Computed properties of SrZrBi2 (R-3m)

The starting structure is that of YP (Fm-3m), with Y replaced by equal parts of Sr and Zr and P replaced by Bi in one ordered arrangement.

Method
PBEsol: plane-wave DFT (GPAW), gave the structure
PET-OMat-S: machine-learned potential, relaxed for itself

Computing times, on virtual CPUs of a shared server
Method | k-points | One run
PBEsol (GPAW) | 10×10×10 | 8.5 min on 2 CPUs
PET-OMat-S | n/a | under 1 s on 1 CPU
One run is the wall time to compute the 4-atom cell from scratch, at fixed geometry with those k-points, plus any analysis of its bands, orbitals and charges, which differs between methods.

The density of states is a broadened average over interpolated bands, and can be 20% or more from the value at the Fermi level itself. The Fermi velocity is from interpolated bands, which at times puts it 10 to 20% too low.

Properties
Property | Method and value
Formation energy (eV/atom) | PBEsol gives −0.619, PET-OMat-S gives −0.539
Volume per atom (Å³) | PBEsol gives 30.92, PET-OMat-S gives 32.48
Bulk modulus (GPa) | PET-OMat-S gives 46
Density of states at E_F (states/eV per atom) | PBEsol gives 0.27
Highest phonon at Γ (cm⁻¹) | PBEsol gives 160, PET-OMat-S gives 147
Mean Fermi velocity (10⁵ m/s) | PBEsol gives 5.7

It has no band gap in PBEsol, and the states at the Fermi level are mainly Zr d and Bi p.

Stability
At 0 K, PBEsol finds no imaginary vibration at the zone centre.

Structure
The crystal is trigonal (R-3m). Its primitive cell in extended XYZ format, in Å:
4
Lattice="2.1516 3.7267 0 -2.1516 3.7267 0 0 -2.4845 7.7124" pbc="T T T"
Sr 0 0 0
Zr 0 2.484 3.856
Bi 0 4.969 2.184
Bi 0 0 5.528